Monoclinic InNbS4 from first principles

InNbS4 was modelled from ScNbO4 (P2/c) by replacing O by S, then replacing Sc by In.

HSE06: hybrid DFT (our DFT code), gave the structure
r2SCAN: meta-GGA DFT (our DFT code), relaxed for itself
MACE-MPA-0+D3(BJ): machine-learned potential, relaxed for itself

Computing times, on virtual CPUs of a shared AMD EPYC server
Method | k-points | One run
HSE06 (our DFT code) | 5×4×5 | 80 s on 4 CPUs
r2SCAN (our DFT code) | 5×4×5 | 73 s on 1 CPU
r2SCAN+D3(BJ)-ATM (our DFT code) | 5×4×5 | 41 s on 1 CPU
HLE17 (VASP) | 5×4×5 | not given
MACE-MPA-0+D3(BJ) | n/a | under 1 s on 1 CPU
One run is the wall time to compute the 12-atom cell from scratch, at fixed geometry with those k-points, plus any analysis of its bands, orbitals and charges, which differs between methods.

The formation energy's elemental references include the S8 molecule.

The crystal is monoclinic (P2/c). Its primitive cell in POSCAR format:
InNbS4
1.0
5.7198 0 -0.0309
0 7.3079 0
-0.1254 0 6.1728
S In Nb
8 2 2
Direct
0.2461 0.1171 0.0973
0.7539 0.8829 0.9027
0.7539 0.1171 0.4027
0.2461 0.8829 0.5973
0.2698 0.4081 0.5621
0.7302 0.5919 0.4379
0.7302 0.4081 0.9379
0.2698 0.5919 0.0621
0 0.1796 0.75
0 0.8204 0.25
0.5 0.6668 0.75
0.5 0.3332 0.25

Nb has 6 S at 2.33 to 2.56 Å; In has 6 S at 2.57 to 2.76 Å.

Property | HSE06 | r2SCAN | MACE-MPA-0+D3(BJ)
Band gap (eV) | 0.70 | 0.36 | n/a
Formation energy (eV/atom) | −0.715 | −0.837 | −0.722
Volume per atom (Å³) | 21.50 | 21.67 | 20.63
Bulk modulus (GPa) | n/a | n/a | 74
Harmonic-mean hole mass (m_e) | n/a | 0.56 | n/a

LDA in the program VASP disagrees on the band gap, giving 0.00 eV. PBEsol in our DFT code disagrees on the band gap, giving 0.00 eV.

At 0 K, HSE06 finds no imaginary vibration at the zone centre, though PBEsol in our DFT code finds a vibration that is very soft or unstable.